Computed properties of Au2CuAl (P4/mmm)

This crystal was built from Pt2CuAl (P4/mmm) by replacing Pt by Au.

Structure relaxed by r2SCAN in the program VASP. Also run on that structure: the hybrid HSE06 (VASP). Relaxed separately: PBEsol (VASP) and the machine-learned potential PET-OMAD-S.

Computing times, on virtual CPUs of a shared Intel Xeon server
Method | k-points | One run
r2SCAN (VASP) | 9×9×10 | 2.9 min on 1 CPU
PBEsol (VASP) | 9×9×10 | 35 s on 1 CPU
r2SCAN-L (VASP) | 9×9×10 | 87 s on 1 CPU
LAK (VASP) | 9×9×10 | 4.2 min on 1 CPU
HSE06 (VASP) | 8×8×10 | 6.5 min on 16 CPUs
PET-OMAD-S | n/a | under 1 s on 1 CPU
One run is the wall time to compute the 4-atom cell from scratch, at fixed geometry with those k-points, plus any analysis of its bands, orbitals and charges, which differs between methods. HSE06 (VASP) takes its exact exchange from every second k-point along each axis.

A machine-learned potential finds that this structure, once disturbed, distorts and gains at least 13 meV per atom. The Fermi velocity is from interpolated bands, which at times puts it 10 to 20% too low. HSE06 tends to make a metal's bands too wide and its moments too large, so a GGA is often nearer to measurement. The density of states is a broadened average over interpolated bands, and can be 20% or more from the value at the Fermi level itself.

Formation energy (eV/atom): r2SCAN gives −0.250, PBEsol gives −0.274
Volume per atom (Å³): r2SCAN gives 15.18, PBEsol gives 14.94, PET-OMAD-S gives 14.93
Bulk modulus (GPa): PBEsol gives 158, PET-OMAD-S gives 141
Density of states at E_F (states/eV per atom): r2SCAN gives 0.25, HSE06 gives 0.21, PBEsol gives 0.27
Shear modulus (GPa): PBEsol gives 30, PET-OMAD-S gives 28
Debye temperature from elasticity (K): PBEsol gives 204, PET-OMAD-S gives 196
Highest phonon at Γ (cm⁻¹): PBEsol gives 225, PET-OMAD-S gives 224
Mean Fermi velocity (10⁵ m/s): r2SCAN gives 11.6, HSE06 gives 13.7, PBEsol gives 10.9

It has no band gap in r2SCAN, and the states at the Fermi level are mainly Au d, Cu d and Au p. It has none in HSE06 either.

At 0 K, PBEsol finds no imaginary vibration at the zone centre, though PET-OMAD-S finds it unstable, with imaginary vibration in a supercell of 64 atoms (down to 53i cm⁻¹).

The crystal is tetragonal (P4/mmm). Its primitive cell in POSCAR format:
Au2CuAl
1.0
4.3229 0 0
0 4.3229 0
0 0 3.2498
Al Cu Au
1 1 2
Direct
0.5 0.5 0
0 0 0
0 0.5 0.5
0.5 0 0.5